Relaxed structures from a DFT study of interstitial As in Dy2O3 (Ia-3)

They can include metastable forms and reference structures, such as a clean host or a free molecule. Learned potentials proposed many of the starting structures, and made any amorphous part.

A periodic cell (AsDy64O96, charge +1), relaxed in r2SCAN:
161
Lattice="-10.5989 -10.5989 0 -10.5989 0 -10.5989 0 -10.5989 -10.5989" pbc="T T T"
As -20.49 -20.493 -20.494
O -12.204 -12.074 -20.111
O -14.925 -14.467 -19.778
O -17.269 -16.947 -19.676
Dy -13.595 -15.922 -18.508
Dy -12.9 -10.597 -18.533
Dy -15.885 -13.233 -18.181
Dy -10.536 -7.949 -18.197
O -17.248 -14.842 -17.384
O -14.504 -11.626 -17.386
O -16.947 -19.675 -17.271
O -14.842 -17.383 -17.25
O -11.63 -12.082 -17.259
O -9.2 -9.56 -17.309
O -19.675 -17.269 -16.949
O -14.384 -14.513 -16.926
O -12.072 -9.223 -16.943
Dy -15.944 -21.188 -15.939
Dy -13.233 -18.179 -15.887
Dy -21.187 -15.938 -15.946
Dy -15.879 -15.88 -15.881
Dy -10.583 -15.89 -15.878
Dy -18.506 -13.596 -15.924
Dy -13.23 -12.896 -15.877
Dy -15.876 -10.583 -15.892
Dy -10.584 -10.589 -15.869
Dy -7.945 -8.281 -15.869
O -14.467 -19.776 -14.927
O -17.382 -17.248 -14.844
O -12.077 -14.517 -14.841
O -9.083 -11.961 -14.828
O -14.39 -9.212 -14.848
O -11.625 -17.384 -14.506
O -19.776 -14.925 -14.468
O -16.924 -14.384 -14.514
O -14.839 -12.077 -14.519
O -9.542 -9.09 -14.489
O -11.639 -6.788 -14.524
O -14.512 -16.925 -14.386
O -9.212 -14.846 -14.392
O -11.956 -11.64 -14.378
O -6.667 -9.544 -14.396
Dy -15.922 -18.506 -13.597
Dy -10.58 -13.236 -13.571
Dy -3.142 -10.522 -13.371
Dy -12.91 -5.291 -13.266
Dy -18.179 -15.885 -13.235
Dy -12.896 -15.875 -13.232
Dy -13.568 -10.581 -13.238
Dy -8.27 -10.588 -13.228
Dy -10.598 -18.531 -12.902
Dy -5.291 -13.264 -12.912
Dy -15.874 -13.231 -12.899
Dy -10.584 -7.929 -12.894
O -12.074 -20.109 -12.206
O -9.223 -16.943 -12.073
O -14.517 -14.839 -12.079
O -20.109 -12.204 -12.076
O -17.256 -11.631 -12.085
O -6.61 -11.643 -12.093
O -11.951 -9.525 -12.081
O -9.216 -6.311 -12.084
O -11.64 -14.377 -11.958
O -9.525 -12.079 -11.953
O -14.826 -9.083 -11.963
O -4.293 -9.091 -11.988
O -6.341 -6.774 -11.96
O -11.636 -3.621 -11.945
O -12.082 -17.257 -11.632
O -17.384 -14.505 -11.627
O -6.788 -14.523 -11.64
O -14.376 -11.956 -11.642
O -3.622 -11.944 -11.638
O -9.087 -9.208 -11.627
O -12.091 -6.61 -11.645
Dy -15.89 -15.877 -10.585
Dy -10.589 -15.868 -10.586
Dy -13.236 -13.569 -10.582
Dy -18.53 -12.901 -10.601
Dy -7.929 -12.893 -10.585
Dy -15.867 -10.584 -10.591
Dy -10.582 -10.582 -10.584
Dy -5.27 -10.593 -10.579
Dy -13.226 -8.271 -10.59
Dy -2.671 -8.261 -10.622
Dy -7.938 -7.593 -10.587
Dy -15.937 -5.345 -10.59
Dy -10.578 -5.27 -10.595
Dy -7.948 -18.195 -10.537
Dy -13.369 -3.141 -10.524
O -17.306 -9.2 -9.562
O -6.768 -9.224 -9.558
O -3.801 -6.657 -9.556
O -9.09 -14.488 -9.544
O -12.079 -11.951 -9.527
O -14.394 -6.667 -9.546
O -9.105 -3.903 -9.541
O -9.559 -17.307 -9.202
O -14.846 -14.39 -9.214
O -16.942 -12.072 -9.225
O -6.311 -12.083 -9.218
O -11.625 -9.087 -9.21
O -1.088 -9.031 -9.211
O -9.556 -6.767 -9.226
O -11.961 -14.827 -9.085
O -9.208 -11.625 -9.089
O -14.487 -9.543 -9.092
O -3.905 -9.54 -9.106
O -6.666 -6.335 -9.088
O -11.986 -4.293 -9.092
O -9.211 -1.084 -9.036
Dy -10.588 -13.227 -8.272
Dy -15.867 -7.946 -8.283
Dy -5.288 -7.936 -8.286
Dy -10.62 -2.672 -8.263
Dy -18.194 -10.535 -7.95
Dy -8.281 -15.868 -7.947
Dy -12.892 -10.584 -7.931
Dy -7.593 -10.585 -7.939
Dy -8.284 -5.288 -7.938
Dy -2.976 -5.29 -7.946
Dy -10.585 -7.938 -7.594
Dy -5.304 -2.636 -7.61
O -14.522 -11.639 -6.79
O -9.224 -9.556 -6.769
O -1.358 -6.357 -6.811
O -11.959 -6.341 -6.775
O -6.666 -4.243 -6.785
O -9.544 -14.395 -6.669
O -6.336 -9.087 -6.667
O -4.243 -6.783 -6.668
O -9.555 -3.8 -6.659
O -11.643 -12.091 -6.612
O -6.809 -1.358 -6.359
O -6.774 -11.959 -6.343
O -12.083 -9.216 -6.313
O -9.087 -6.665 -6.338
O -3.792 -3.912 -6.332
Dy -13.264 -12.91 -5.293
Dy -10.593 -10.577 -5.272
Dy -7.936 -8.284 -5.289
Dy -2.636 -7.608 -5.306
Dy -5.295 -5.295 -5.298
Dy -7.944 -2.977 -5.292
O -9.09 -11.986 -4.295
O -1.481 -3.944 -4.285
O -6.783 -6.666 -4.245
O -9.539 -9.105 -3.905
O -6.33 -3.792 -3.914
O -4.283 -1.481 -3.946
O -6.657 -9.555 -3.803
O -3.912 -6.33 -3.794
O -11.943 -11.636 -3.623
Dy -10.522 -13.369 -3.144
Dy -5.29 -7.944 -2.978
Dy -8.261 -10.621 -2.674
Dy -7.607 -5.304 -2.639
O -3.944 -4.283 -1.483
O -6.356 -6.809 -1.36
O -9.031 -9.213 -1.087
Dy -0.846 -0.846 -0.849

A periodic cell (AsDy64O96, charge +3), relaxed in r2SCAN:
161
Lattice="-10.5989 -10.5989 0 -10.5989 0 -10.5989 0 -10.5989 -10.5989" pbc="T T T"
As -20.159 -20.16 -20.159
O -12.204 -12.081 -20.111
O -14.889 -14.44 -19.794
O -17.278 -16.927 -19.703
Dy -13.592 -15.914 -18.512
Dy -12.916 -10.65 -18.502
Dy -15.89 -13.244 -18.188
Dy -10.551 -7.85 -18.084
O -17.258 -14.851 -17.39
O -14.502 -11.635 -17.386
O -16.925 -19.703 -17.279
O -14.85 -17.39 -17.259
O -11.628 -12.087 -17.256
O -9.198 -9.595 -17.345
O -12.071 -9.197 -17.022
O -19.702 -17.28 -16.926
O -14.389 -14.518 -16.928
Dy -13.243 -18.188 -15.891
Dy -15.883 -15.884 -15.884
Dy -10.588 -15.887 -15.881
Dy -18.511 -13.593 -15.914
Dy -13.236 -12.911 -15.865
Dy -15.88 -10.589 -15.887
Dy -10.59 -10.595 -15.856
Dy -7.93 -8.291 -15.851
O -14.439 -19.794 -14.889
O -17.389 -17.26 -14.851
O -12.082 -14.518 -14.834
O -9.092 -11.956 -14.837
O -14.377 -9.22 -14.85
O -11.634 -17.386 -14.504
O -16.927 -14.391 -14.518
O -14.833 -12.084 -14.518
O -9.542 -9.088 -14.507
O -11.635 -6.794 -14.524
O -14.517 -16.928 -14.391
O -19.793 -14.89 -14.44
O -9.219 -14.85 -14.378
O -11.957 -11.637 -14.384
O -6.664 -9.545 -14.399
Dy -15.913 -18.512 -13.593
Dy -10.582 -13.232 -13.566
Dy -3.097 -10.573 -13.337
Dy -12.906 -5.305 -13.257
Dy -18.186 -15.891 -13.244
Dy -12.909 -15.865 -13.237
Dy -13.564 -10.584 -13.232
Dy -8.273 -10.589 -13.22
Dy -10.65 -18.502 -12.918
Dy -5.304 -13.257 -12.907
Dy -15.864 -13.237 -12.911
Dy -10.579 -7.931 -12.889
O -12.08 -20.111 -12.205
O -9.196 -17.023 -12.072
O -14.517 -14.835 -12.084
O -20.11 -12.205 -12.081
O -17.254 -11.629 -12.087
O -6.62 -11.63 -12.079
O -11.951 -9.527 -12.079
O -9.21 -6.312 -12.077
O -11.636 -14.385 -11.959
O -9.525 -12.08 -11.952
O -14.836 -9.094 -11.956
O -4.276 -9.073 -11.97
O -6.337 -6.771 -11.961
O -11.635 -3.699 -11.954
O -12.085 -17.256 -11.629
O -17.385 -14.504 -11.635
O -6.792 -14.524 -11.635
O -14.383 -11.959 -11.637
O -3.698 -11.954 -11.636
O -9.081 -9.207 -11.626
O -12.077 -6.622 -11.63
Dy -18.501 -12.918 -10.651
Dy -2.707 -8.259 -10.669
Dy -7.849 -18.084 -10.552
Dy -15.886 -15.881 -10.589
Dy -10.594 -15.856 -10.591
Dy -13.231 -13.566 -10.583
Dy -7.93 -12.89 -10.579
Dy -15.854 -10.591 -10.595
Dy -10.58 -10.582 -10.581
Dy -5.275 -10.603 -10.572
Dy -13.219 -8.274 -10.589
Dy -7.927 -7.593 -10.582
Dy -15.89 -5.294 -10.599
Dy -10.571 -5.277 -10.603
Dy -13.336 -3.098 -10.573
O -17.343 -9.198 -9.595
O -3.784 -6.658 -9.566
O -9.087 -14.508 -9.543
O -12.078 -11.952 -9.526
O -6.743 -9.218 -9.538
O -14.398 -6.665 -9.545
O -9.12 -3.807 -9.511
O -0.75 -9.372 -9.432
O -9.432 -0.752 -9.372
O -9.594 -17.345 -9.199
O -14.849 -14.379 -9.22
O -17.022 -12.073 -9.197
O -6.311 -12.077 -9.211
O -11.624 -9.082 -9.207
O -9.538 -6.744 -9.217
O -11.955 -14.837 -9.094
O -9.206 -11.626 -9.082
O -14.506 -9.543 -9.088
O -3.806 -9.512 -9.121
O -6.651 -6.327 -9.081
O -11.969 -4.277 -9.073
Dy -10.588 -13.221 -8.273
Dy -15.85 -7.932 -8.291
Dy -5.277 -7.93 -8.279
Dy -10.668 -2.708 -8.259
Dy -8.29 -15.851 -7.931
Dy -18.082 -10.552 -7.85
Dy -12.888 -10.58 -7.931
Dy -7.592 -10.582 -7.928
Dy -8.278 -5.278 -7.93
Dy -2.986 -5.271 -7.949
Dy -10.581 -7.928 -7.593
Dy -5.294 -2.653 -7.6
O -14.523 -11.636 -6.793
O -11.96 -6.338 -6.771
O -1.364 -6.32 -6.788
O -6.669 -4.234 -6.773
O -9.544 -14.399 -6.665
O -9.216 -9.539 -6.744
O -6.325 -9.081 -6.652
O -4.234 -6.773 -6.67
O -9.565 -3.785 -6.658
O -11.629 -12.079 -6.621
O -6.77 -11.962 -6.338
O -12.076 -9.211 -6.312
O -9.079 -6.653 -6.326
O -3.8 -3.909 -6.339
O -6.787 -1.365 -6.32
Dy -10.598 -15.891 -5.294
Dy -13.256 -12.907 -5.305
Dy -10.602 -10.572 -5.276
Dy -7.928 -8.279 -5.277
Dy -2.652 -7.6 -5.295
Dy -5.293 -5.294 -5.293
Dy -7.947 -2.987 -5.271
Dy -5.293 0 -5.292
O -9.072 -11.97 -4.277
O -1.499 -3.94 -4.272
O -6.772 -6.67 -4.234
O -6.338 -3.801 -3.908
O -4.271 -1.501 -3.94
O -6.657 -9.566 -3.785
O -9.51 -9.122 -3.807
O -3.907 -6.34 -3.801
O -11.952 -11.636 -3.698
Dy -10.572 -13.337 -3.098
Dy -5.27 -7.949 -2.987
Dy -8.258 -10.669 -2.708
Dy -7.599 -5.295 -2.653
O -3.939 -4.272 -1.5
O -6.319 -6.789 -1.365
O -9.371 -9.433 -0.751
Dy -0.574 -0.575 -0.575

A periodic cell (AsDy64O96, charge +5), relaxed in r2SCAN:
161
Lattice="-10.5989 -10.5989 0 -10.5989 0 -10.5989 0 -10.5989 -10.5989" pbc="T T T"
O -12.513 -12.092 -19.82
O -17.253 -16.895 -19.731
O -14.521 -13.982 -19.704
As -13.248 -13.248 -18.547
Dy -10.566 -7.935 -18.182
O -14.405 -11.975 -17.81
O -17.246 -14.927 -17.377
O -11.975 -12.512 -17.39
O -9.244 -9.602 -17.365
O -16.948 -19.674 -17.285
O -14.823 -17.367 -17.277
O -13.985 -14.405 -17.275
O -19.704 -17.294 -16.938
O -12.078 -9.25 -16.869
Dy -13.223 -18.244 -15.864
Dy -18.562 -13.613 -15.865
Dy -7.938 -8.304 -15.902
Dy -10.597 -5.301 -15.896
Dy -15.96 -16.001 -15.843
Dy -10.544 -10.536 -15.796
Dy -13.27 -12.987 -15.599
O -14.412 -19.815 -14.861
O -17.383 -17.272 -14.871
O -14.431 -9.243 -14.901
O -12.115 -14.566 -14.784
O -9.109 -11.966 -14.848
O -11.639 -17.391 -14.533
O -16.894 -14.432 -14.543
O -14.928 -12.078 -14.55
O -9.572 -9.114 -14.524
O -11.639 -6.793 -14.502
O -14.53 -16.948 -14.408
O -19.802 -14.858 -14.404
O -9.234 -14.857 -14.405
O -11.977 -11.673 -14.43
O -6.681 -9.543 -14.404
Dy -15.9 -18.57 -13.572
Dy -10.565 -13.273 -13.552
Dy -2.975 -10.57 -13.301
Dy -12.883 -5.332 -13.262
Dy -18.193 -15.894 -13.237
Dy -12.922 -15.926 -13.196
Dy -13.614 -10.566 -13.234
Dy -8.273 -10.597 -13.227
Dy -10.597 -18.526 -12.924
Dy -15.919 -13.249 -12.883
Dy -5.333 -13.223 -12.944
Dy -10.603 -7.96 -12.893
O -11.967 -20.147 -12.088
O -9.217 -16.954 -12.093
O -14.537 -14.841 -12.101
O -17.294 -11.638 -12.092
O -6.664 -11.639 -12.091
O -11.986 -9.548 -12.122
O -9.224 -6.327 -12.085
O -11.636 -14.415 -11.954
O -20.201 -12.065 -11.954
O -9.562 -12.085 -11.981
O -14.858 -9.105 -11.994
O -4.259 -9.106 -11.964
O -6.355 -6.793 -11.98
O -11.569 -3.82 -11.946
O -14.411 -11.961 -11.668
O -3.783 -11.931 -11.714
O -9.104 -9.217 -11.655
O -12.085 -17.28 -11.635
O -17.421 -14.511 -11.648
O -6.789 -14.531 -11.648
O -12.065 -6.654 -11.595
Dy -10.495 -5.354 -10.662
Dy -7.961 -18.193 -10.595
Dy -15.895 -15.885 -10.595
Dy -10.602 -15.895 -10.586
Dy -13.243 -13.579 -10.592
Dy -18.534 -12.883 -10.632
Dy -8.001 -12.922 -10.627
Dy -15.9 -10.597 -10.601
Dy -10.612 -10.602 -10.596
Dy -5.308 -10.59 -10.607
Dy -13.247 -8.314 -10.619
Dy -2.675 -8.253 -10.632
Dy -7.927 -7.625 -10.601
O -12.101 -11.963 -9.552
O -17.392 -9.203 -9.559
O -6.792 -9.234 -9.558
O -3.816 -6.654 -9.561
O -14.419 -6.647 -9.628
O -9.096 -14.536 -9.541
O -9.131 -3.92 -9.524
O -6.414 -12.115 -9.267
O -9.549 -17.421 -9.211
O -14.852 -14.396 -9.234
O -16.969 -12.086 -9.236
O -11.655 -9.096 -9.237
O -1.075 -9.13 -9.22
O -9.549 -6.789 -9.232
O -11.963 -14.852 -9.096
O -9.243 -11.636 -9.116
O -14.536 -9.528 -9.111
O -3.967 -9.484 -9.082
O -6.682 -6.336 -9.113
O -9.25 -0.97 -9.12
O -12.092 -3.922 -8.683
Dy -10.605 -13.243 -8.279
Dy -15.931 -7.963 -8.314
Dy -5.328 -7.897 -8.275
Dy -10.299 -2.629 -8.209
Dy -7.645 -10.565 -7.974
Dy -13.509 -5.599 -7.969
Dy -2.98 -5.293 -7.954
Dy -8.314 -15.919 -7.95
Dy -18.183 -10.578 -7.948
Dy -12.918 -10.605 -7.944
Dy -2.389 -10.299 -7.928
Dy -8.253 -5.333 -7.924
Dy -5.598 -13.269 -7.688
Dy -10.57 -8.001 -7.623
Dy -5.293 -2.655 -7.618
O -14.534 -11.645 -6.801
O -9.216 -9.562 -6.785
O -11.931 -6.415 -6.815
O -1.363 -6.369 -6.786
O -6.655 -4.262 -6.782
O -9.528 -14.411 -6.661
O -11.645 -12.101 -6.663
O -6.349 -9.109 -6.667
O -4.243 -6.802 -6.661
O -9.484 -3.783 -6.631
O -6.768 -11.977 -6.374
O -6.802 -1.361 -6.356
O -12.082 -9.243 -6.337
O -9.106 -6.664 -6.34
O -3.797 -3.935 -6.346
Dy -13.254 -12.918 -5.306
Dy -15.895 -10.601 -5.312
Dy -10.601 -10.611 -5.303
Dy -7.971 -8.273 -5.297
Dy -2.651 -7.583 -5.278
Dy -10.59 -5.308 -5.29
Dy -5.287 -5.296 -5.302
Dy -7.896 -2.975 -5.271
Dy -5.402 -10.543 -5.236
O -9.075 -11.986 -4.249
O -6.793 -6.68 -4.243
O -1.487 -3.937 -4.229
O -9.543 -9.104 -3.918
O -6.336 -3.813 -3.917
O -4.262 -1.483 -3.944
O -11.96 -11.655 -3.796
O -6.674 -9.571 -3.813
O -3.912 -6.349 -3.776
Dy -10.578 -13.247 -3.014
Dy -5.295 -7.938 -3.004
Dy -8.304 -10.603 -2.661
Dy -7.625 -5.301 -2.671
O -3.921 -4.224 -1.468
O -6.326 -6.785 -1.374
O -9.114 -9.224 -1.027
Dy -2.629 -2.91 -0.299
Dy -10.536 -10.495 -0.054
Dy -5.355 -5.362 -0.102

A periodic cell (AsDy64O96, charge -2, atomic moments summing to 0.8 μB), relaxed in r2SCAN:
161
Lattice="-10.5989 -10.5989 0 -10.5989 0 -10.5989 0 -10.5989 -10.5989" pbc="T T T"
O -12.096 -11.983 -20.163
O -14.838 -14.429 -19.846
O -17.276 -16.926 -19.723
Dy -13.642 -15.872 -18.551
Dy -12.877 -10.605 -18.549
Dy -15.83 -13.305 -18.188
Dy -10.585 -7.954 -18.202
O -17.275 -14.828 -17.384
O -14.49 -11.63 -17.401
O -9.276 -9.573 -17.394
O -17.134 -19.671 -17.296
O -14.975 -17.164 -17.308
O -11.618 -12.103 -17.273
O -19.707 -17.267 -16.948
O -14.387 -14.472 -16.921
O -12.095 -9.235 -16.942
Dy -13.406 -18.283 -16.003
Dy -21.186 -15.904 -15.908
Dy -15.911 -15.852 -15.861
Dy -10.615 -15.909 -15.851
Dy -18.555 -13.552 -15.907
Dy -13.206 -12.902 -15.889
Dy -15.842 -10.625 -15.87
Dy -10.585 -10.6 -15.89
Dy -7.964 -8.275 -15.875
O -14.369 -9.246 -14.863
O -17.402 -17.243 -14.829
O -12.078 -14.512 -14.823
O -9.084 -11.963 -14.841
O -14.376 -19.783 -14.661
O -11.616 -17.367 -14.489
O -16.979 -14.35 -14.5
O -14.816 -12.107 -14.519
O -9.567 -9.117 -14.511
O -11.638 -6.826 -14.538
O -14.545 -16.918 -14.396
O -19.82 -14.878 -14.405
O -9.209 -14.838 -14.385
O -11.945 -11.649 -14.395
O -6.653 -9.504 -14.412
Dy -15.897 -18.536 -13.554
Dy -10.571 -13.227 -13.553
Dy -12.919 -5.329 -13.263
Dy -18.201 -15.891 -13.235
Dy -12.896 -15.915 -13.246
Dy -13.553 -10.614 -13.23
Dy -8.264 -10.579 -13.246
Dy -2.991 -10.607 -13.232
Dy -5.283 -13.259 -12.958
Dy -10.579 -18.528 -12.918
Dy -15.873 -13.261 -12.899
Dy -10.593 -7.962 -12.894
O -11.94 -20.146 -12.105
O -9.206 -16.937 -12.081
O -14.505 -14.857 -12.073
O -17.281 -11.688 -12.144
O -6.637 -11.656 -12.135
O -11.938 -9.571 -12.068
O -14.898 -9.152 -12.067
O -9.212 -6.347 -12.095
O -20.16 -12.112 -11.966
O -11.653 -3.822 -11.976
O -11.625 -14.393 -11.948
O -9.544 -12.048 -11.949
O -4.219 -9.079 -11.927
O -6.342 -6.781 -11.935
O -6.777 -14.567 -11.697
O -14.381 -11.988 -11.659
O -3.775 -12.006 -11.67
O -12.083 -6.662 -11.679
O -12.065 -17.267 -11.624
O -17.371 -14.532 -11.622
O -9.071 -9.196 -11.633
Dy -7.916 -12.948 -10.659
Dy -5.212 -10.611 -10.678
Dy -13.323 -8.282 -10.675
Dy -7.913 -18.219 -10.566
Dy -15.869 -15.884 -10.594
Dy -10.573 -15.871 -10.568
Dy -13.19 -13.537 -10.557
Dy -18.546 -12.914 -10.605
Dy -21.184 -10.607 -10.613
Dy -15.919 -10.613 -10.633
Dy -2.602 -8.288 -10.599
Dy -7.931 -7.608 -10.566
Dy -15.904 -5.342 -10.594
Dy -10.593 -5.291 -10.63
Dy -13.246 -3.016 -10.612
Dy -10.548 -10.489 -10.438
O -6.642 -9.211 -9.652
O -9.076 -14.53 -9.55
O -17.38 -9.253 -9.553
O -14.401 -6.69 -9.555
O -3.764 -6.67 -9.553
O -9.093 -3.924 -9.557
O -12.015 -11.917 -9.528
O -6.173 -12.204 -9.335
O -16.961 -12.117 -9.251
O -14.507 -9.659 -9.318
O -11.826 -8.895 -9.254
O -9.55 -6.725 -9.254
O -9.551 -17.404 -9.22
O -14.816 -14.404 -9.23
O -9 -11.739 -9.17
O -1.017 -9.115 -9.228
O -11.927 -14.801 -9.05
O -3.887 -9.573 -9.098
O -6.648 -6.343 -9.072
O -11.957 -4.269 -9.121
O -9.245 -1.059 -9.114
Dy -5.24 -7.93 -8.326
Dy -10.596 -2.669 -8.297
Dy -10.573 -13.133 -8.204
Dy -15.758 -8.087 -8.174
Dy -7.153 -10.7 -8.07
Dy -8.265 -15.899 -7.954
Dy -2.959 -5.284 -7.95
Dy -18.235 -10.601 -7.945
Dy -8.294 -5.299 -7.944
Dy -12.997 -10.431 -7.797
Dy -10.789 -7.724 -7.712
Dy -5.321 -2.668 -7.628
As -9.59 -10.12 -7.503
O -14.527 -11.825 -6.833
O -1.365 -6.354 -6.8
O -6.689 -4.279 -6.787
O -9.547 -14.396 -6.654
O -14.439 -9.139 -6.732
O -6.29 -9.122 -6.696
O -4.235 -6.823 -6.686
O -12.06 -6.226 -6.741
O -9.54 -3.808 -6.668
O -11.784 -12.173 -6.542
O -9.143 -6.717 -6.372
O -6.784 -1.36 -6.378
O -6.659 -12.022 -6.328
O -3.832 -4.016 -6.335
O -11.868 -9.095 -6.171
Dy -15.735 -10.428 -5.465
Dy -13.334 -12.998 -5.274
Dy -7.944 -8.318 -5.342
Dy -2.637 -7.621 -5.311
Dy -5.319 -5.342 -5.334
Dy -7.926 -2.966 -5.307
Dy -10.752 -10.668 -5.122
O -6.84 -6.726 -4.301
O -9.123 -11.995 -4.203
O -1.494 -3.983 -4.244
O -9.515 -9.116 -3.956
O -6.327 -3.841 -3.956
O -4.278 -1.446 -3.945
O -6.67 -9.584 -3.847
O -3.944 -6.371 -3.818
O -12.018 -11.75 -3.699
Dy -10.594 -13.306 -2.97
Dy -5.31 -7.982 -3.029
Dy -8.283 -10.614 -2.657
Dy -7.601 -5.325 -2.663
O -3.92 -4.267 -1.517
O -6.331 -6.829 -1.399
O -9.079 -9.242 -1.051

A periodic cell (AsDy64O96, atomic moments summing to 0.8 μB), relaxed in r2SCAN:
161
Lattice="-10.5989 -10.5989 0 -10.5989 0 -10.5989 0 -10.5989 -10.5989" pbc="T T T"
O -12.112 -11.956 -20.158
O -14.867 -14.396 -19.828
O -17.276 -16.935 -19.696
Dy -13.61 -15.888 -18.543
Dy -12.95 -10.6 -18.548
As -9.839 -10.608 -18.546
Dy -10.66 -7.871 -18.251
Dy -15.929 -13.238 -18.213
O -17.29 -14.847 -17.389
O -14.594 -11.63 -17.395
O -14.857 -17.384 -17.269
O -16.882 -19.683 -17.243
O -11.856 -12.272 -17.224
O -9.216 -9.331 -17.212
O -19.705 -17.216 -16.924
O -14.451 -14.54 -16.947
O -12.106 -9.246 -16.937
Dy -13.258 -18.202 -15.896
Dy -15.92 -15.896 -15.901
Dy -10.614 -15.904 -15.894
Dy -18.565 -13.582 -15.897
Dy -13.336 -12.959 -15.861
Dy -10.656 -10.668 -15.854
Dy -5.266 -10.605 -15.839
Dy -7.944 -8.247 -15.828
O -14.42 -9.219 -14.86
O -14.392 -19.823 -14.833
O -17.393 -17.251 -14.826
O -12.115 -14.545 -14.837
O -9.122 -11.985 -14.848
O -11.658 -17.397 -14.531
O -16.951 -14.398 -14.531
O -14.911 -12.06 -14.506
O -9.573 -9.128 -14.495
O -11.654 -6.796 -14.527
O -14.539 -16.942 -14.404
O -9.235 -14.858 -14.408
O -19.837 -14.845 -14.392
O -11.994 -11.667 -14.376
O -6.677 -9.545 -14.387
Dy -15.902 -18.544 -13.578
Dy -10.615 -13.271 -13.583
Dy -13.603 -10.592 -13.263
Dy -18.221 -15.899 -13.248
Dy -12.928 -15.899 -13.248
Dy -8.309 -10.608 -13.242
Dy -3.003 -10.609 -13.233
Dy -12.917 -5.301 -13.249
Dy -10.616 -18.529 -12.913
Dy -15.903 -13.255 -12.918
Dy -5.316 -13.259 -12.904
Dy -10.614 -7.96 -12.908
O -11.996 -20.131 -12.122
O -9.236 -16.941 -12.089
O -14.54 -14.857 -12.093
O -17.277 -11.654 -12.109
O -6.692 -11.663 -12.103
O -11.986 -9.556 -12.096
O -9.238 -6.357 -12.106
O -11.657 -14.402 -11.965
O -20.172 -12.072 -12.006
O -9.575 -12.101 -11.972
O -14.849 -9.094 -11.984
O -4.313 -9.141 -11.99
O -6.352 -6.801 -11.965
O -11.654 -3.806 -11.971
O -12.115 -17.253 -11.66
O -17.394 -14.547 -11.67
O -14.394 -11.975 -11.662
O -12.111 -6.677 -11.651
O -6.811 -14.532 -11.643
O -3.822 -11.982 -11.638
O -9.119 -9.238 -11.637
Dy -18.544 -12.952 -10.667
Dy -15.867 -10.595 -10.655
Dy -10.66 -21.132 -10.641
Dy -7.962 -18.213 -10.585
Dy -10.614 -15.896 -10.602
Dy -5.314 -15.891 -10.603
Dy -13.258 -13.597 -10.6
Dy -7.973 -12.912 -10.601
Dy -10.618 -10.606 -10.601
Dy -5.33 -10.611 -10.594
Dy -13.246 -8.29 -10.603
Dy -2.738 -8.24 -10.636
Dy -7.966 -7.619 -10.601
Dy -10.606 -5.315 -10.609
Dy -5.322 -5.303 -10.595
Dy -13.259 -2.99 -10.602
O -9.124 -14.52 -9.554
O -12.117 -11.977 -9.552
O -17.313 -9.203 -9.591
O -6.83 -9.235 -9.553
O -14.403 -6.664 -9.557
O -3.853 -6.66 -9.55
O -9.106 -3.987 -9.572
O -1.256 -8.929 -9.276
O -9.235 -1.274 -9.296
O -9.559 -17.369 -9.226
O -14.858 -14.414 -9.228
O -16.889 -12.112 -9.249
O -6.383 -12.105 -9.228
O -11.657 -9.107 -9.229
O -9.573 -6.819 -9.231
O -11.987 -14.864 -9.102
O -9.253 -11.645 -9.106
O -14.531 -9.559 -9.11
O -3.996 -9.57 -9.101
O -6.692 -6.354 -9.107
O -11.994 -4.281 -9.115
Dy -10.617 -13.249 -8.291
Dy -5.33 -7.962 -8.284
Dy -15.865 -7.908 -8.308
Dy -10.665 -2.737 -8.246
Dy -8.301 -5.321 -7.956
Dy -3.01 -5.313 -7.954
Dy -8.301 -15.881 -7.942
Dy -17.839 -10.596 -7.944
Dy -12.918 -10.6 -7.949
Dy -7.639 -10.6 -7.949
Dy -10.618 -7.951 -7.607
Dy -5.268 -2.692 -7.59
O -14.53 -11.641 -6.788
O -9.253 -9.556 -6.793
O -11.987 -6.336 -6.796
O -1.393 -6.324 -6.787
O -6.678 -4.264 -6.801
O -9.573 -14.383 -6.668
O -11.657 -12.093 -6.67
O -6.383 -9.096 -6.67
O -4.268 -6.805 -6.67
O -9.56 -3.834 -6.672
O -6.83 -11.966 -6.345
O -12.118 -9.223 -6.346
O -9.124 -6.681 -6.343
O -3.804 -3.938 -6.342
O -6.712 -1.397 -6.303
Dy -13.246 -12.911 -5.296
Dy -10.618 -10.594 -5.297
Dy -5.331 -10.59 -5.304
Dy -7.973 -8.289 -5.297
Dy -2.659 -7.613 -5.297
Dy -5.314 -5.309 -5.296
Dy -0.007 -5.288 -5.291
Dy -7.962 -2.987 -5.314
O -9.119 -11.962 -4.263
O -6.81 -6.668 -4.256
O -1.513 -3.925 -4.249
O -9.576 -9.099 -3.925
O -6.36 -3.804 -3.932
O -4.25 -1.509 -3.914
O -11.986 -11.644 -3.802
O -6.692 -9.537 -3.795
O -3.939 -6.343 -3.806
Dy -10.613 -13.241 -2.991
Dy -5.315 -7.942 -2.995
Dy -8.311 -10.593 -2.655
Dy -7.622 -5.301 -2.65
O -3.94 -4.26 -1.496
O -6.36 -6.798 -1.368
O -9.123 -9.216 -1.049
